Crystal record: Er2Fe14Ga3C2 (C2/m)

The starting structure is Materials Project mp-1225739.

Method
VASP relaxed the atoms and the lattice in PBE, with PBE PAW potentials (C, Fe_pv, Ga_d, Er_3), a 520 eV cutoff, Gaussian smearing of 0.1 eV and 4×4×4 k-points along the computed cell's own vectors. The spins are collinear and spin–orbit coupling is left out, so no moment has an orbital part. An atom's moment is the part within a sphere round it, so the atoms' moments needn't add up to the cell's. In a test, such moments on V to Ni lay typically 0.2 to 0.4 μB from measured ordered moments.

Computing times, on virtual CPUs of a shared server
Method | k-points | Work | Runs | Total CPU time
PBE (VASP) | 4×4×4 | 1 cell of 21 atoms, relaxed | 6 | 35 h
A total includes any relaxation, mostly from another method's geometry, and further runs for band edges, spin states, other properties or references, whose cells and meshes can differ.

The 4f electrons of Er are frozen in the core, as in Er³⁺, so no computed moment includes theirs. By Hund's rules the free ion has 9 μB, from spin and orbit together, and a crystal's field can lower that. The PBE formation energy is against the pure elements, each relaxed by the same method, and has no fitted corrections. In a test on known compounds, such values lay typically 0.05 eV per atom from measured enthalpies, and over 0.18 in one case of ten. It doesn't show whether the crystal is stable against other compounds.

Structure
The crystal is monoclinic, C2/m (No. 12), with a = 9.719 Å, b = 8.498 Å, c = 6.508 Å, β = 99.0°. These and the sites are of the conventional cell, and the computed one has 21 atoms.

Element | Site | Position | Spin moment in PBE, without the 4f electrons of Er (μB)
C | 4f | 1/4, 1/4, 1/2 | −0.13
Fe | 4i | 0.0910, 0, 0.9048 | 2.43
Fe | 4i | 0.3456, 0, 0.1550 | 2.24
Fe | 8j | 0.4011, 0.2488, 0.3463 | 1.77
Fe | 4g | 0, 0.3013, 0 | 2.25
Fe | 8j | 0.1411, 0.1447, 0.2845 | 1.60
Ga | 2c | 0, 0, 1/2 | −0.11
Ga | 4e | 1/4, 1/4, 0 | −0.12
Er | 4i | 0.6523, 0, 0.3400 | −0.30

Results
Net spin moment of the 21-atom cell, without the 4f electrons of Er: PBE gives 25.51 μB
Formation energy: PBE gives −0.155 eV/atom
Volume: PBE gives 12.64 Å³ per atom

In PBE the state given has parallel spins, and no gap or one of under 0.1 eV. Its spins started with sizes of 3 μB on Fe. The crystal was first relaxed from a start with parallel spins, and one other pattern of signs was then tried at that geometry. That ended with much the same moments as the first. An order that wasn't tried may lie lower. The relaxation kept the symmetry of the atoms and their starting spins. Any distortions of under 0.02 Å were then averaged out.